Relaxed structures: Ga8PAs4Sb3

One point defect at a time was put into Ga8PAs4Sb3: Ga vacancy (site 7 of 8); Sb vacancy (site 2 of 3). The perfect cell has 48 atoms. Its lattice was held, and the atoms relaxed.

A neutral Ga vacancy (site 7 of 8) in Ga8PAs4Sb3 (R3m), 48-atom cell, spin-polarized, relaxed in r2SCAN:
47
Lattice="0 -7.129 0 -6.1739 -3.5645 0 0 2.3763 -26.905" pbc="T T T"
As -4.116 -4.755 -24.646
As -0.002 -4.751 -24.646
As -2.056 -1.187 -24.646
Ga -2.058 -5.941 -23.869
Ga -4.116 -2.376 -23.874
Ga 0 -2.376 -23.869
Sb -2.058 -5.94 -21.199
Sb -4.116 -2.377 -21.203
Sb 0.001 -2.376 -21.199
Ga -4.116 -7.13 -20.181
Ga -2.058 -3.564 -20.181
Ga 0 0.001 -20.181
As -4.116 -7.13 -17.73
As -2.058 -3.564 -17.73
As 0 0.001 -17.73
Ga -4.116 -4.753 -16.941
Ga 0 -4.752 -16.936
Ga -2.058 -1.188 -16.936
Sb -4.116 -4.753 -14.288
Sb 0 -4.752 -14.279
Sb -2.058 -1.188 -14.279
Ga -6.171 -5.939 -13.257
Ga -2.061 -5.939 -13.257
Ga -4.116 -2.38 -13.259
Sb -6.156 -5.931 -10.633
Sb -2.076 -5.931 -10.633
Sb -4.116 -2.398 -10.634
Ga -4.116 -7.138 -9.504
Ga -2.051 -3.561 -9.504
Ga -0.007 0.004 -9.504
P -4.116 -7.197 -7.231
P -1.999 -3.53 -7.231
P -0.059 0.034 -7.231
Ga 0 -4.752 -6.682
Ga -2.058 -1.188 -6.682
As -4.116 -4.752 -4.262
As 0 -4.752 -4.204
As -2.058 -1.188 -4.204
Ga -6.167 -5.936 -3.485
Ga -2.065 -5.936 -3.485
Ga -4.116 -2.384 -3.484
As -6.166 -5.937 -0.991
As -2.066 -5.937 -0.991
As -4.116 -2.386 -0.991
Ga -4.116 -7.131 -0.225
Ga -2.056 -3.564 -0.225
Ga -0.002 0.001 -0.225

A neutral Ga vacancy (site 7 of 8) in Ga8PAs4Sb3 (R3m), 48-atom cell, spin-polarized, relaxed in PBEsol (doubtful):
47
Lattice="0 -7.1125 0 -6.1596 -3.5562 0 0 2.3708 -26.8418" pbc="T T T"
As -4.106 -4.747 -24.616
As -0.005 -4.738 -24.616
As -2.048 -1.182 -24.616
Ga -2.053 -5.927 -23.834
Ga -4.106 -2.37 -23.849
Ga 0 -2.37 -23.834
Sb -2.054 -5.927 -21.163
Sb -4.106 -2.371 -21.173
Sb 0 -2.37 -21.163
Ga -4.106 -7.115 -20.132
Ga -6.158 -3.555 -20.132
Ga -2.055 -3.555 -20.132
As -4.106 -7.114 -17.679
As -6.159 -3.556 -17.68
As -2.054 -3.556 -17.68
Ga -4.106 -4.742 -16.885
Ga -0.001 -4.742 -16.886
Ga -2.053 -1.186 -16.886
Sb -4.106 -4.743 -14.228
Sb -0.001 -4.741 -14.226
Sb -2.052 -1.185 -14.226
Ga -2.054 -5.927 -13.191
Ga -4.106 -2.372 -13.194
Ga 0 -2.371 -13.191
Sb -6.143 -5.921 -10.565
Sb -2.07 -5.921 -10.565
Sb -4.106 -2.391 -10.568
Ga -4.106 -7.117 -9.423
Ga -2.054 -3.558 -9.425
Ga 0 -0.002 -9.425
P -4.106 -7.15 -7.141
P -2.016 -3.534 -7.143
P -0.037 0.022 -7.143
Ga -6.158 -8.297 -6.624
Ga -2.054 -1.184 -6.624
As -4.106 -4.74 -4.546
As 0 -4.741 -4.161
As -2.053 -1.184 -4.161
Ga -6.09 -5.886 -3.53
Ga -2.123 -5.886 -3.53
Ga -4.106 -2.45 -3.529
As -6.143 -5.918 -1.032
As -2.07 -5.918 -1.032
As -4.106 -2.39 -1.032
Ga -4.106 -7.118 -0.262
Ga -2.049 -3.553 -0.262
Ga -0.005 0.003 -0.262

A neutral Sb vacancy (site 2 of 3) in Ga8PAs4Sb3 (R3m), 48-atom cell, spin-polarized, relaxed in r2SCAN:
47
Lattice="0 -7.129 0 -6.1739 -3.5645 0 0 2.3763 -26.905" pbc="T T T"
As -4.116 -4.753 -24.571
As 0 -4.752 -24.575
As -2.058 -1.188 -24.575
Ga -2.056 -5.942 -23.791
Ga -4.116 -2.374 -23.792
Ga -0.002 -2.377 -23.791
Sb -6.171 -5.938 -21.123
Sb -2.061 -5.938 -21.123
Sb -4.116 -2.378 -21.123
Ga -4.116 -7.13 -20.123
Ga -2.056 -3.562 -20.124
Ga -0.002 0.002 -20.124
As -4.116 -7.168 -17.649
As -2.023 -3.543 -17.65
As -0.035 0.022 -17.65
Ga -4.116 -4.751 -17.272
Ga -0.001 -4.751 -16.749
Ga -2.057 -1.187 -16.749
Sb -0.003 -4.753 -14.119
Sb -2.055 -1.189 -14.119
Ga -5.645 -5.64 -13.484
Ga -2.587 -5.64 -13.484
Ga -4.116 -2.985 -13.487
Sb -6.162 -5.935 -10.806
Sb -2.07 -5.935 -10.806
Sb -4.116 -2.391 -10.807
Ga -4.116 -7.111 -9.727
Ga -6.157 -3.575 -9.729
Ga -2.075 -3.575 -9.729
P -4.116 -7.141 -7.363
P -2.048 -3.559 -7.364
P -0.01 0.006 -7.364
Ga -4.116 -4.753 -6.669
Ga 0 -4.753 -6.653
Ga -2.058 -1.189 -6.653
As -4.116 -4.752 -4.19
As 0 -4.753 -4.18
As -2.058 -1.188 -4.18
Ga -6.173 -5.941 -3.399
Ga -2.059 -5.941 -3.399
Ga -4.116 -2.377 -3.4
As -6.173 -5.94 -0.927
As -2.059 -5.94 -0.927
As -4.116 -2.377 -0.927
Ga -4.116 -7.129 -0.142
Ga -2.058 -3.564 -0.144
Ga 0 0 -0.144

A neutral Sb vacancy (site 2 of 3) in Ga8PAs4Sb3 (R3m), 48-atom cell, spin-polarized, relaxed in PBEsol:
47
Lattice="0 -7.1125 0 -6.1596 -3.5562 0 0 2.3708 -26.8418" pbc="T T T"
As -4.106 -4.741 -24.502
As 0 -4.74 -24.508
As -2.053 -1.184 -24.508
Ga -2.051 -5.927 -23.72
Ga -4.106 -2.367 -23.721
Ga -0.002 -2.371 -23.72
Sb -2.054 -5.925 -21.057
Sb -4.106 -2.369 -21.057
Sb 0 -2.368 -21.057
Ga -6.157 -3.555 -20.05
Ga -2.056 -3.555 -20.05
Ga -4.106 -7.107 -20.049
As -4.106 -7.153 -17.578
As -2.015 -3.531 -17.58
As -0.038 0.025 -17.58
Ga -4.106 -4.738 -17.163
Ga -0.001 -4.739 -16.681
Ga -2.053 -1.182 -16.681
Sb -0.002 -4.742 -14.052
Sb -2.051 -1.186 -14.052
Ga -5.599 -5.607 -13.502
Ga -2.614 -5.607 -13.502
Ga -4.106 -3.019 -13.506
Sb -6.154 -5.928 -10.83
Sb -2.058 -5.928 -10.83
Sb -4.106 -2.38 -10.833
Ga -4.106 -7.086 -9.722
Ga -6.133 -3.574 -9.723
Ga -2.08 -3.574 -9.723
P -4.106 -7.126 -7.36
P -2.043 -3.552 -7.361
P -0.01 0.004 -7.361
Ga -4.106 -4.743 -6.67
Ga 0 -4.744 -6.654
Ga -2.053 -1.187 -6.654
As -4.106 -4.742 -4.191
As 0 -4.743 -4.181
As -2.053 -1.186 -4.181
Ga -6.158 -5.928 -3.397
Ga -2.054 -5.928 -3.397
Ga -4.106 -2.372 -3.397
As -6.158 -5.926 -0.925
As -2.054 -5.926 -0.925
As -4.106 -2.371 -0.924
Ga -4.106 -7.113 -0.137
Ga -2.053 -3.556 -0.14
Ga 0 0.001 -0.14
